Relaxed structures from a DFT study of Se on N's site in Si3N4 (P63/m)

They can include metastable forms and reference structures, such as a clean host or a free molecule. Learned potentials proposed many of the starting structures, and made any amorphous part.

A periodic cell (N47SeSi36, charge +1), relaxed in r2SCAN:
84
Lattice="3.8028 -6.5866 5.8122 -7.6055 0 5.8122 -3.8028 -6.5866 -5.8122" pbc="T T T"
N -2.785 -8.778 -2.164
N -6.249 -6.412 -2.162
N -2.396 -4.531 -2.213
N -1.017 -11.166 -0.761
N -1.555 -6.708 -0.76
Si -3.647 -9.278 -0.747
N -5.212 -8.572 -0.737
N -8.985 -6.813 -0.735
Si -6.208 -5.46 -0.723
Si -1.597 -4.978 -0.745
N -4.806 -4.436 -0.736
N -1.359 -1.944 -0.736
Si -0.224 -10.944 0.726
N -7.606 -8.782 0.734
Se -0.003 -8.777 0.747
N -2.928 -8.725 0.723
Si -6.019 -8.118 0.731
Si -8.973 -7.739 0.733
Si -1.76 -7.505 0.726
N -6.178 -6.395 0.733
N -2.419 -4.559 0.724
Si -4.024 -3.903 0.72
N -3.802 -2.194 0.712
Si -2.212 -1.533 0.719
Si -2.486 -12.073 2.199
Si -5.418 -11.66 2.179
N -1.012 -11.171 2.214
N -3.823 -10.992 2.177
Si -3.635 -9.285 2.197
N -5.203 -8.567 2.202
N -8.993 -6.808 2.204
N -1.561 -6.71 2.214
Si -6.204 -5.447 2.178
Si 1.382 -5.381 2.196
Si -9.153 -5.092 2.198
Si -1.606 -4.982 2.199
N -7.58 -4.401 2.177
N -4.812 -4.42 2.175
N -0.001 -4.363 2.177
Si -7.313 -2.702 2.199
Si 0.216 -2.648 2.179
N -1.37 -1.957 2.175
N -6.213 -11.194 3.649
Si -7.804 -10.507 3.65
Si -0.214 -10.505 3.621
N -2.726 -8.828 3.597
N 0 -8.781 3.64
Si -6.009 -8.092 3.649
Si 1.601 -8.106 3.621
Si -1.385 -7.731 3.622
N -6.209 -6.371 3.647
N 1.323 -6.396 3.597
Si -4.019 -3.891 3.627
N -3.803 -2.195 3.593
Si -2.225 -1.535 3.626
Si -5.163 -1.159 3.628
N -7.605 -8.781 3.667
Si -9 -7.744 3.651
N -2.427 -4.552 3.651
N -6.533 -2.205 3.651
Si -5.35 -11.692 5.067
N -3.779 -10.994 5.089
Si -3.51 -9.298 5.065
N -5.03 -8.47 5.051
N -1.438 -6.79 5.078
Si 1.309 -5.482 5.065
Si -6.212 -5.374 5.064
Si -1.623 -5.064 5.09
N -7.6 -4.361 5.089
N -4.816 -4.374 5.076
N -0.025 -4.401 5.089
Si -7.377 -2.646 5.09
N -6.189 -11.345 6.536
N -2.739 -8.795 6.535
Si -5.62 -7.895 6.538
Si -1.368 -7.734 6.534
N 1.359 -6.401 6.535
N -6.093 -6.274 6.534
N -2.448 -4.623 6.546
Si -4.021 -3.902 6.544
N -6.582 -2.152 6.546
N -5.03 -8.466 8.025
N -1.422 -6.793 7.99
N -4.816 -4.384 8.015

A periodic cell (N47SeSi36, charge -1), relaxed in r2SCAN:
84
Lattice="3.8028 -6.5866 5.8122 -7.6055 0 5.8122 -3.8028 -6.5866 -5.8122" pbc="T T T"
N -6.203 -6.421 -2.158
N -2.362 -4.47 -2.22
N -2.772 -8.818 -2.148
Si -1.42 -7.722 -2.083
Si -1.564 -4.986 -0.756
N -0.983 -11.151 -0.75
Si -3.618 -9.338 -0.719
N -5.193 -8.606 -0.734
N -8.99 -6.819 -0.73
N -1.674 -6.679 -0.747
Si -6.186 -5.464 -0.717
N -4.786 -4.433 -0.735
N -1.335 -1.956 -0.739
Si -0.181 -10.757 0.729
N -7.579 -8.781 0.73
N -2.888 -8.838 0.726
Se -0.204 -8.587 0.738
Si -5.977 -8.115 0.735
Si -2.825 -7.006 0.729
N -6.241 -6.4 0.736
N -2.322 -4.438 0.725
Si -3.981 -3.928 0.718
N -3.791 -2.204 0.716
Si -2.192 -1.561 0.721
Si -8.952 -7.739 0.754
Si -2.429 -12.085 2.192
Si -5.4 -11.683 2.181
N -0.976 -11.159 2.207
N -3.802 -11.047 2.19
Si -3.613 -9.339 2.174
N -5.197 -8.613 2.208
N -9.012 -6.811 2.226
N -1.673 -6.688 2.203
Si -6.182 -5.454 2.178
Si 1.428 -5.411 2.184
Si -9.148 -5.086 2.198
Si -1.567 -4.997 2.205
N -7.558 -4.411 2.185
N -4.789 -4.417 2.176
N 0.044 -4.39 2.181
Si -7.316 -2.707 2.191
Si 0.246 -2.673 2.192
N -1.339 -1.964 2.181
Si -1.418 -7.72 3.544
N -6.203 -11.204 3.645
Si -0.197 -10.487 3.618
N -2.732 -8.858 3.59
Si 1.606 -8.13 3.614
N -6.164 -6.384 3.644
N 1.388 -6.41 3.597
Si -3.988 -3.887 3.624
N -6.528 -2.206 3.647
N -3.787 -2.187 3.595
Si -2.194 -1.548 3.634
Si -5.157 -1.163 3.627
Si -7.794 -10.493 3.655
N -7.608 -8.77 3.65
N -0.006 -8.765 3.651
Si -6.005 -8.115 3.65
N -2.385 -4.503 3.66
Si -5.343 -11.689 5.075
N -3.762 -11.006 5.082
Si -3.515 -9.303 5.057
N -5.05 -8.519 5.054
N -1.458 -6.814 5.058
Si 1.367 -5.497 5.07
Si -6.168 -5.402 5.074
Si -1.605 -5.09 5.082
N -0.002 -4.458 5.081
N -7.556 -4.382 5.08
N -4.784 -4.373 5.072
Si -7.356 -2.665 5.093
N -6.168 -11.311 6.535
N -2.734 -8.812 6.529
Si -5.745 -7.996 6.536
Si -1.364 -7.754 6.511
N 1.394 -6.426 6.536
N -6.012 -6.298 6.531
N -2.423 -4.636 6.545
Si -3.99 -3.902 6.545
N -6.557 -2.171 6.551
N -5.042 -8.506 8.017
N -1.427 -6.815 7.979
N -4.787 -4.385 8.013

A periodic cell (N47SeSi36, atomic moments summing to 0.5 μB), relaxed in r2SCAN:
84
Lattice="3.8028 -6.5866 5.8122 -7.6055 0 5.8122 -3.8028 -6.5866 -5.8122" pbc="T T T"
N -2.779 -8.805 -2.155
N -6.213 -6.419 -2.164
N -2.371 -4.483 -2.226
Si -1.408 -7.74 -2.117
N -0.992 -11.152 -0.752
N -1.648 -6.679 -0.765
Si -1.572 -4.965 -0.768
Si -3.635 -9.322 -0.736
N -5.197 -8.586 -0.736
N -8.983 -6.818 -0.731
Si -6.189 -5.466 -0.722
N -4.782 -4.446 -0.736
N -1.347 -1.964 -0.737
Si -0.186 -10.79 0.726
N -7.592 -8.783 0.73
N -2.917 -8.794 0.726
Se -0.168 -8.624 0.739
Si -6 -8.125 0.735
Si -8.962 -7.739 0.746
Si -2.495 -7.1 0.726
N -6.182 -6.403 0.735
N -2.374 -4.527 0.725
Si -4.003 -3.911 0.718
N -3.79 -2.201 0.715
Si -2.196 -1.546 0.719
Si -2.441 -12.08 2.191
Si -5.404 -11.678 2.182
N -0.985 -11.158 2.206
N -3.806 -11.03 2.181
Si -3.628 -9.326 2.19
N -5.196 -8.588 2.207
N -9.003 -6.81 2.219
N -1.653 -6.686 2.22
Si -6.187 -5.455 2.182
Si 1.42 -5.407 2.186
Si -9.148 -5.085 2.189
Si -1.576 -4.973 2.219
N -7.561 -4.411 2.181
N -4.786 -4.431 2.176
N 0.032 -4.383 2.18
Si -7.316 -2.706 2.192
Si 0.237 -2.666 2.185
N -1.353 -1.976 2.175
N -6.202 -11.2 3.645
Si -0.202 -10.494 3.614
N -2.733 -8.851 3.594
Si 1.605 -8.126 3.615
Si -1.408 -7.736 3.578
N -6.183 -6.382 3.649
N 1.366 -6.407 3.598
Si -3.999 -3.888 3.628
N -6.529 -2.207 3.647
N -3.793 -2.19 3.594
Si -2.206 -1.544 3.627
Si -5.159 -1.162 3.627
Si -7.795 -10.5 3.655
N -7.605 -8.775 3.651
N -0.005 -8.772 3.653
Si -6.006 -8.109 3.655
N -2.395 -4.511 3.667
Si -5.344 -11.69 5.072
N -3.763 -11.007 5.085
Si -3.516 -9.304 5.065
N -5.045 -8.51 5.055
N -1.452 -6.807 5.063
Si 1.356 -5.492 5.068
Si -6.178 -5.397 5.076
Si -1.609 -5.082 5.092
N -7.568 -4.376 5.086
N -4.794 -4.374 5.075
N -0.006 -4.44 5.088
Si -7.361 -2.658 5.09
N -6.171 -11.319 6.532
N -2.729 -8.814 6.532
Si -5.724 -7.979 6.538
Si -1.365 -7.749 6.519
N 1.384 -6.418 6.534
N -6.032 -6.293 6.534
N -2.429 -4.628 6.549
Si -4.001 -3.905 6.546
N -6.566 -2.164 6.549
N -5.04 -8.499 8.02
N -1.424 -6.809 7.981
N -4.796 -4.384 8.015

A periodic cell (N47SeSi36, charge +3), relaxed in r2SCAN:
84
Lattice="3.8028 -6.5866 5.8122 -7.6055 0 5.8122 -3.8028 -6.5866 -5.8122" pbc="T T T"
N -2.806 -8.787 -2.161
N -6.218 -6.407 -2.177
N -2.397 -4.53 -2.229
Si -1.5 -7.693 -2.129
N -1.023 -11.23 -0.757
N -1.608 -6.671 -0.756
N -4.801 -4.405 -0.769
N -1.39 -1.959 -0.769
Si -3.683 -9.301 -0.746
N -5.236 -8.586 -0.736
N -8.962 -6.829 -0.734
Si -6.184 -5.461 -0.739
Si -1.607 -4.932 -0.748
Se -0.002 -8.78 0.312
N -3.802 -2.196 0.649
Si -0.216 -11.072 0.713
N -2.961 -8.721 0.727
Si -6.024 -8.109 0.733
Si -8.979 -7.75 0.734
Si -1.875 -7.449 0.714
N -6.148 -6.391 0.724
N -2.428 -4.556 0.722
Si -4.027 -3.897 0.703
Si -2.216 -1.541 0.702
N -7.605 -8.782 0.824
Si -2.496 -12.079 2.185
Si -5.414 -11.68 2.163
N -1.025 -11.137 2.175
N -3.83 -11.001 2.17
Si -3.65 -9.305 2.205
N -5.238 -8.587 2.223
N -8.961 -6.83 2.225
N -1.527 -6.716 2.176
Si -6.19 -5.437 2.162
Si 1.375 -5.361 2.205
Si -9.131 -5.095 2.206
Si -1.604 -4.971 2.187
N -7.571 -4.406 2.17
N -4.812 -4.406 2.163
N -0.003 -4.356 2.17
Si -7.304 -2.711 2.185
Si 0.198 -2.645 2.163
N -1.384 -1.968 2.163
N 0 -8.782 3.373
Si -0.21 -10.51 3.577
N -2.725 -8.83 3.582
Si 1.603 -8.102 3.577
Si -1.391 -7.735 3.578
N 1.324 -6.399 3.582
N -2.437 -4.582 3.637
Si -4.014 -3.889 3.616
N -6.553 -2.184 3.636
N -3.803 -2.196 3.589
Si -2.23 -1.534 3.615
Si -5.163 -1.165 3.616
N -6.197 -11.209 3.652
Si -7.797 -10.626 3.682
Si -5.912 -8.029 3.681
N -6.204 -6.351 3.65
N -7.605 -8.782 4.093
N -1.413 -6.812 5.044
Si -5.315 -11.714 5.066
N -3.761 -10.999 5.084
Si -3.467 -9.315 5.064
N -4.974 -8.448 5.055
Si 1.274 -5.514 5.063
Si -6.21 -5.334 5.065
Si -1.635 -5.087 5.075
N -0.037 -4.416 5.085
N -7.606 -4.347 5.085
N -4.815 -4.348 5.077
Si -7.389 -2.627 5.074
N -6.177 -11.376 6.539
N -2.731 -8.792 6.532
Si -5.513 -7.827 6.525
Si -1.36 -7.737 6.516
N 1.36 -6.413 6.532
N -6.069 -6.249 6.538
N -2.458 -4.653 6.537
Si -4.009 -3.902 6.545
N -6.601 -2.132 6.537
N -5.052 -8.494 7.987
N -1.408 -6.803 7.976
N -4.814 -4.345 8.036

A periodic cell (N47SeSi36, charge +2, atomic moments summing to 0.7 μB), relaxed in r2SCAN:
84
Lattice="3.8028 -6.5866 5.8122 -7.6055 0 5.8122 -3.8028 -6.5866 -5.8122" pbc="T T T"
N -2.794 -8.778 -2.169
Si -1.419 -7.739 -2.156
N -6.241 -6.413 -2.173
N -2.393 -4.538 -2.225
N -1.02 -11.171 -0.763
Si -3.663 -9.286 -0.757
N -1.558 -6.704 -0.762
Si -1.597 -4.968 -0.751
N -4.806 -4.423 -0.757
N -1.371 -1.954 -0.758
N -5.223 -8.578 -0.743
N -8.975 -6.822 -0.742
Si -6.203 -5.462 -0.735
Si -0.222 -11.012 0.718
Se 0.007 -8.788 0.718
N -2.943 -8.724 0.716
Si -6.02 -8.115 0.726
Si -8.976 -7.744 0.728
Si -1.819 -7.476 0.719
N -6.163 -6.394 0.723
N -2.422 -4.561 0.714
Si -4.024 -3.903 0.704
N -3.802 -2.196 0.654
Si -2.212 -1.535 0.703
N -7.605 -8.782 0.765
Si -2.496 -12.082 2.188
Si -5.419 -11.67 2.167
N -1.017 -11.172 2.197
N -3.828 -10.998 2.167
Si -3.648 -9.294 2.192
N -5.219 -8.576 2.204
N -8.98 -6.819 2.206
N -1.56 -6.706 2.197
Si -6.196 -5.446 2.166
Si 1.383 -5.367 2.192
Si -9.14 -5.1 2.193
Si -1.607 -4.97 2.19
N -7.576 -4.405 2.167
N -4.812 -4.412 2.161
N -0.002 -4.36 2.168
Si -7.302 -2.71 2.188
Si 0.209 -2.645 2.167
N -1.378 -1.964 2.161
N 0 -8.783 3.482
N -6.211 -11.203 3.643
Si -0.211 -10.53 3.598
N -2.733 -8.83 3.586
Si 1.62 -8.093 3.597
Si -1.407 -7.725 3.598
N -6.203 -6.364 3.642
N 1.328 -6.392 3.585
N -2.43 -4.56 3.641
Si -4.018 -3.89 3.615
N -6.537 -2.2 3.64
N -3.803 -2.196 3.578
Si -2.228 -1.536 3.614
Si -5.162 -1.162 3.616
Si -7.799 -10.534 3.655
Si -5.991 -8.075 3.655
N -7.604 -8.782 3.803
N -5.026 -8.472 5.049
Si -5.337 -11.704 5.056
N -3.774 -10.997 5.08
Si -3.502 -9.307 5.06
N -1.426 -6.799 5.056
Si 1.299 -5.487 5.059
Si -6.208 -5.358 5.055
Si -1.627 -5.07 5.078
N -7.602 -4.359 5.08
N -4.815 -4.361 5.069
N -0.029 -4.406 5.08
Si -7.378 -2.643 5.078
N -6.185 -11.361 6.529
N -2.738 -8.794 6.525
Si -5.563 -7.86 6.53
Si -1.367 -7.736 6.517
N 1.362 -6.405 6.524
N -6.08 -6.262 6.528
N -2.454 -4.639 6.536
Si -4.016 -3.902 6.539
N -6.592 -2.143 6.536
N -5.027 -8.471 8.008
N -1.414 -6.799 7.975
N -4.815 -4.367 8.017

A periodic cell (N47SeSi36, charge +1), relaxed in r2SCAN:
84
Lattice="3.8028 -6.5866 5.8122 -7.6055 0 5.8122 -3.8028 -6.5866 -5.8122" pbc="T T T"
N -2.763 -8.745 -2.182
N -6.167 -6.394 -2.17
N -2.435 -4.596 -2.123
N -1.217 -10.864 -0.808
Si -3.565 -9.302 -0.755
N -8.855 -6.851 -0.779
N -5.111 -8.535 -0.714
N -1.446 -6.746 -0.727
Si -6.181 -5.444 -0.718
Si -1.588 -5.016 -0.68
N -4.803 -4.406 -0.708
N -1.355 -1.96 -0.734
Si -0.86 -10.113 0.728
N -2.606 -8.931 0.734
N -7.548 -8.802 0.727
N -0.041 -8.643 0.737
Si -5.972 -8.109 0.727
Si -8.905 -7.747 0.724
Si -1.388 -7.593 0.744
N -6.163 -6.386 0.732
Si -4 -3.9 0.737
N -3.782 -2.191 0.711
Si -2.19 -1.513 0.723
N -2.41 -4.578 0.76
Si -2.484 -12.042 2.203
N -3.862 -11.007 2.173
Si -3.578 -9.311 2.21
N -5.125 -8.543 2.174
N -8.859 -6.838 2.226
N -1.462 -6.74 2.21
Si -6.185 -5.444 2.183
Si 1.394 -5.418 2.172
Si -1.579 -5.011 2.207
N -7.569 -4.388 2.194
N -4.808 -4.406 2.18
N 0.022 -4.368 2.186
Si -7.384 -2.665 2.181
Si 0.249 -2.649 2.166
N -1.339 -1.958 2.17
N -1.22 -10.859 2.264
Si -9.085 -5.134 2.368
N -6.262 -11.257 3.567
Si -7.832 -10.496 3.625
Si -0.232 -10.473 3.642
N -2.792 -8.755 3.645
N -0.004 -8.766 3.618
Si -5.982 -8.108 3.635
Si 1.596 -8.114 3.628
Si -1.391 -7.734 3.637
N -6.167 -6.385 3.642
N 1.411 -6.39 3.612
N -2.425 -4.602 3.644
Si -4.003 -3.916 3.63
N -6.567 -2.166 3.623
N -3.749 -2.22 3.603
Si -2.167 -1.53 3.633
Si -5.129 -1.2 3.596
N -7.565 -8.798 3.672
Si -8.944 -7.764 3.664
Si -5.283 -11.74 4.892
N -3.77 -10.981 5.069
Si -3.585 -9.259 5.096
N -5.185 -8.593 5.101
N -1.405 -6.8 5.083
Si 1.316 -5.453 5.057
Si -6.212 -5.42 5.084
Si -1.624 -5.086 5.079
N -7.592 -4.373 5.094
N -4.827 -4.388 5.074
N -0.047 -4.408 5.09
Si -7.366 -2.651 5.085
Se -6.714 -11.616 6.539
N -2.775 -8.77 6.54
Si -6.01 -8.094 6.539
Si -1.366 -7.758 6.523
N -6.179 -6.369 6.535
N 1.416 -6.369 6.535
N -2.464 -4.659 6.511
Si -4.016 -3.914 6.527
N -6.541 -2.14 6.53
Si -1.636 -5.111 7.934
N -5.187 -8.587 7.982
N -1.382 -6.819 7.97
N -4.823 -4.392 7.978

A periodic cell (N47SeSi36, charge -1), relaxed in r2SCAN:
84
Lattice="3.8028 -6.5866 5.8122 -7.6055 0 5.8122 -3.8028 -6.5866 -5.8122" pbc="T T T"
Se -3.528 -5.926 -5.105
N -2.426 -4.634 -2.295
N -2.785 -8.689 -2.207
N -6.16 -6.383 -2.195
N -1.306 -10.777 -0.813
Si -1.584 -5.056 -0.804
Si -3.572 -9.242 -0.749
N -5.155 -8.535 -0.741
N -8.757 -6.827 -0.725
N -1.369 -6.786 -0.741
Si -6.179 -5.429 -0.734
N -4.765 -4.417 -0.734
N -1.358 -1.959 -0.718
Si -0.555 -10.468 0.726
N -7.537 -8.834 0.725
N 0.011 -8.828 0.732
N -2.781 -8.739 0.724
Si -5.976 -8.101 0.722
Si -8.876 -7.763 0.727
Si -1.367 -7.725 0.716
N -6.132 -6.376 0.725
N -2.395 -4.617 0.691
Si -3.978 -3.912 0.714
N -3.79 -2.192 0.72
Si -2.215 -1.483 0.721
Si -9.109 -5.092 1.988
Si -2.54 -11.996 2.207
N -3.893 -10.949 2.199
Si -3.583 -9.254 2.192
N -5.163 -8.546 2.182
N -8.762 -6.822 2.18
N -1.371 -6.785 2.169
Si -6.179 -5.437 2.186
Si 1.39 -5.432 2.179
Si -1.571 -5.058 2.159
N -4.774 -4.417 2.166
N 0.021 -4.373 2.181
Si -7.347 -2.665 2.2
Si 0.238 -2.65 2.164
N -1.361 -1.966 2.152
Si -5.455 -11.662 2.262
N -1.291 -10.779 2.269
N -7.506 -4.365 2.254
Si -0.212 -10.487 3.604
N 0.016 -8.768 3.633
N -2.801 -8.689 3.638
Si -5.988 -8.118 3.641
Si 1.608 -8.107 3.638
Si -8.93 -7.736 3.614
Si -1.37 -7.728 3.635
N -6.133 -6.392 3.645
N 1.4 -6.381 3.635
N -2.428 -4.645 3.622
Si -3.996 -3.922 3.624
N -3.762 -2.219 3.606
Si -2.184 -1.517 3.618
Si -7.836 -10.5 3.665
N -7.572 -8.799 3.654
N -6.556 -2.131 3.658
Si -5.118 -1.151 3.651
N -6.266 -11.249 3.759
N -3.713 -10.955 5.027
Si -3.558 -9.254 5.091
N -5.167 -8.59 5.104
N -1.396 -6.786 5.088
Si -6.215 -5.437 5.082
Si 1.26 -5.412 5.067
Si -1.634 -5.074 5.105
N -7.591 -4.382 5.082
N -4.813 -4.412 5.083
N -0.083 -4.355 5.077
Si -7.365 -2.663 5.092
Si -5.324 -11.691 5.283
N -2.766 -8.732 6.549
Si -5.998 -8.135 6.547
N -6.195 -6.4 6.541
N 1.221 -6.351 6.54
Si -4.007 -3.935 6.546
N -6.513 -2.191 6.535
Si -1.356 -7.724 6.552
N -2.462 -4.682 6.575
N -5.154 -8.564 8.001
N -1.391 -6.79 8.018
N -4.813 -4.419 7.999

A periodic cell (N47SeSi36, charge -3), relaxed in r2SCAN:
84
Lattice="3.8028 -6.5866 5.8122 -7.6055 0 5.8122 -3.8028 -6.5866 -5.8122" pbc="T T T"
Se -3.566 -6.35 -5.066
N -2.778 -8.708 -2.207
N -6.135 -6.39 -2.207
N -2.457 -4.646 -2.242
N -8.725 -6.86 -0.805
Si -6.165 -5.422 -0.75
Si -1.616 -5.071 -0.81
N -1.108 -10.82 -0.679
Si -3.576 -9.221 -0.744
N -5.18 -8.547 -0.734
N -1.408 -6.787 -0.743
N -4.775 -4.392 -0.717
N -1.372 -2 -0.721
N -7.594 -8.785 0.73
N -2.816 -8.702 0.723
N -0.009 -8.725 0.739
Si -6.027 -8.091 0.725
Si -9.012 -7.686 0.721
Si -1.383 -7.723 0.709
N -6.153 -6.363 0.712
N -2.41 -4.622 0.714
Si -3.995 -3.91 0.733
N -3.787 -2.186 0.723
Si -2.192 -1.482 0.729
Si -0.104 -10.524 0.887
Si -9.399 -4.979 1.782
N -7.652 -4.335 2.137
Si -2.461 -11.972 2.194
Si -5.431 -11.657 2.249
N -3.859 -10.955 2.187
Si -3.59 -9.248 2.181
N -5.177 -8.54 2.18
N -8.777 -6.758 2.187
N -1.406 -6.776 2.173
Si -6.31 -5.408 2.165
Si 1.418 -5.421 2.205
Si -1.576 -5.06 2.17
N -4.836 -4.418 2.175
N 0.017 -4.403 2.21
Si -7.394 -2.657 2.178
Si 0.242 -2.689 2.164
N -1.38 -2.037 2.166
N -1.208 -10.799 2.263
Si -0.192 -10.479 3.617
N -2.805 -8.687 3.631
N 0.013 -8.743 3.649
Si -6.002 -8.094 3.639
Si -8.933 -7.701 3.589
Si -1.376 -7.718 3.626
N -6.167 -6.365 3.636
N -2.426 -4.639 3.634
Si -4.011 -3.944 3.622
N -6.566 -2.169 3.64
N -3.768 -2.245 3.571
Si -2.195 -1.532 3.613
Si -5.127 -1.187 3.617
N -6.221 -11.247 3.745
Si -7.792 -10.495 3.725
N -7.573 -8.782 3.652
Si 1.607 -8.082 3.651
N 1.431 -6.35 3.676
N -3.698 -10.955 4.986
Si -3.571 -9.256 5.082
N -5.164 -8.547 5.103
N -1.406 -6.772 5.083
Si -6.22 -5.425 5.087
Si 1.38 -5.362 5.12
Si -1.597 -5.051 5.109
N -7.614 -4.409 5.053
N -4.803 -4.423 5.09
N -0.022 -4.345 5.083
Si -7.372 -2.704 5.086
Si -5.275 -11.746 5.252
N -2.772 -8.724 6.536
Si -1.357 -7.722 6.535
N 1.221 -6.35 6.549
N -6.461 -2.394 6.53
Si -6.026 -8.1 6.555
N -6.173 -6.357 6.551
N -2.445 -4.632 6.57
Si -4.022 -3.887 6.566
N -5.146 -8.467 8.008
N -1.406 -6.795 7.997
N -4.782 -4.417 8.043

A periodic cell (N47SeSi36, charge -2, atomic moments summing to 0.4 μB), relaxed in r2SCAN:
84
Lattice="3.8028 -6.5866 5.8122 -7.6055 0 5.8122 -3.8028 -6.5866 -5.8122" pbc="T T T"
Se -3.561 -6.168 -4.919
N -2.443 -4.633 -2.292
N -2.778 -8.706 -2.207
N -6.148 -6.376 -2.209
N -1.194 -10.821 -0.753
Si -1.602 -5.061 -0.817
Si -3.578 -9.227 -0.746
N -5.17 -8.538 -0.745
N -8.775 -6.835 -0.749
N -1.396 -6.782 -0.749
Si -6.188 -5.421 -0.746
N -4.781 -4.398 -0.739
N -1.354 -1.961 -0.72
N -7.553 -8.819 0.716
N -2.814 -8.702 0.719
N -0.015 -8.744 0.731
Si -5.991 -8.097 0.72
Si -8.92 -7.749 0.724
Si -1.388 -7.714 0.715
N -6.139 -6.371 0.712
N -2.409 -4.617 0.688
Si -3.994 -3.906 0.713
N -3.79 -2.186 0.719
Si -2.205 -1.48 0.724
Si -0.276 -10.508 0.755
Si -9.228 -5.126 1.924
Si -2.479 -11.971 2.186
N -3.866 -10.95 2.198
N -1.238 -10.757 2.24
Si -3.58 -9.248 2.184
N -5.169 -8.545 2.181
N -8.724 -6.833 2.195
N -1.402 -6.771 2.175
Si -6.237 -5.426 2.172
Si 1.401 -5.423 2.186
Si -1.58 -5.051 2.159
N -7.587 -4.367 2.194
N -4.807 -4.411 2.167
N 0.015 -4.386 2.187
Si -7.38 -2.671 2.186
Si 0.237 -2.668 2.164
N -1.38 -2.014 2.159
Si -5.431 -11.664 2.263
Si -0.211 -10.468 3.597
N -2.801 -8.69 3.636
N 0.017 -8.746 3.647
Si -5.99 -8.105 3.64
Si 1.609 -8.087 3.641
Si -8.919 -7.744 3.616
Si -1.375 -7.718 3.632
N -6.148 -6.377 3.637
N 1.412 -6.36 3.648
N -2.428 -4.631 3.627
Si -4.005 -3.924 3.621
N -6.565 -2.156 3.644
N -3.773 -2.22 3.594
Si -2.194 -1.517 3.611
Si -5.134 -1.162 3.64
Si -7.809 -10.509 3.688
N -7.561 -8.806 3.66
N -6.249 -11.267 3.758
N -3.728 -10.949 5.032
Si -3.57 -9.248 5.088
N -5.162 -8.551 5.103
N -1.407 -6.776 5.088
Si -6.216 -5.429 5.081
Si 1.32 -5.384 5.088
Si -1.613 -5.059 5.106
N -7.605 -4.393 5.061
N -4.806 -4.416 5.085
N -0.05 -4.346 5.075
Si -7.366 -2.683 5.087
Si -5.334 -11.695 5.3
N -2.769 -8.735 6.546
Si -6.023 -8.111 6.545
Si -1.361 -7.723 6.546
N -6.184 -6.37 6.542
N 1.224 -6.349 6.536
N -6.481 -2.298 6.531
N -2.444 -4.657 6.577
Si -4.005 -3.921 6.553
N -5.159 -8.522 7.999
N -1.4 -6.794 8.01
N -4.796 -4.42 8.014

A periodic cell (N47SeSi36, atomic moments summing to 0.5 μB), relaxed in r2SCAN:
84
Lattice="3.8028 -6.5866 5.8122 -7.6055 0 5.8122 -3.8028 -6.5866 -5.8122" pbc="T T T"
N -2.777 -8.711 -2.196
N -6.166 -6.387 -2.187
N -2.434 -4.629 -2.225
N -1.278 -10.805 -0.817
Si -1.585 -5.046 -0.753
Si -3.574 -9.26 -0.749
N -5.145 -8.537 -0.736
N -8.791 -6.854 -0.747
N -1.391 -6.775 -0.734
Si -6.183 -5.439 -0.728
N -4.786 -4.413 -0.719
N -1.348 -1.948 -0.723
Si -0.638 -10.333 0.729
N -7.532 -8.837 0.724
N -2.744 -8.787 0.727
N -0.009 -8.756 0.735
Si -5.971 -8.108 0.723
Si -8.871 -7.779 0.724
Si -1.387 -7.682 0.728
N -6.152 -6.385 0.726
N -2.402 -4.606 0.719
Si -3.988 -3.91 0.727
N -3.783 -2.194 0.717
Si -2.203 -1.495 0.721
Si -9.123 -5.13 2.147
Si -2.524 -12.007 2.208
Si -5.448 -11.683 2.205
N -3.886 -10.97 2.186
Si -3.584 -9.27 2.196
N -5.156 -8.549 2.182
N -8.789 -6.847 2.196
N -1.398 -6.771 2.186
Si -6.188 -5.445 2.183
Si 1.389 -5.427 2.176
Si -1.574 -5.045 2.179
N -7.548 -4.382 2.227
N -4.796 -4.415 2.172
N 0.02 -4.372 2.183
Si -7.366 -2.67 2.192
Si 0.244 -2.651 2.166
N -1.346 -1.955 2.156
N -1.278 -10.793 2.278
Si -7.837 -10.502 3.644
Si -0.224 -10.481 3.627
N 0.011 -8.77 3.633
N -2.801 -8.714 3.642
Si -5.987 -8.116 3.64
Si 1.604 -8.107 3.636
Si -8.932 -7.755 3.639
Si -1.377 -7.734 3.636
N -6.151 -6.392 3.643
N 1.402 -6.382 3.627
N -2.43 -4.638 3.63
Si -4 -3.927 3.624
N -6.559 -2.153 3.641
N -3.754 -2.228 3.598
Si -2.178 -1.523 3.619
Si -5.118 -1.181 3.623
N -6.268 -11.266 3.683
N -7.567 -8.806 3.664
N -3.745 -10.971 5.04
Si -5.321 -11.727 5.117
Si -3.573 -9.259 5.091
N -5.179 -8.598 5.106
N -1.39 -6.795 5.089
Si -6.216 -5.433 5.082
Si 1.276 -5.422 5.06
Si -1.63 -5.083 5.095
N -7.593 -4.379 5.086
N -4.821 -4.407 5.077
N -0.073 -4.373 5.085
Si -7.362 -2.661 5.09
Se -7.119 -12.22 6.548
N -2.772 -8.755 6.544
Si -6.002 -8.115 6.545
Si -1.362 -7.746 6.539
N -6.19 -6.388 6.539
N 1.338 -6.35 6.537
Si -4.01 -3.939 6.535
N -6.523 -2.168 6.534
N -2.466 -4.687 6.55
N -5.17 -8.578 7.994
N -1.379 -6.807 7.995
N -4.818 -4.412 7.988
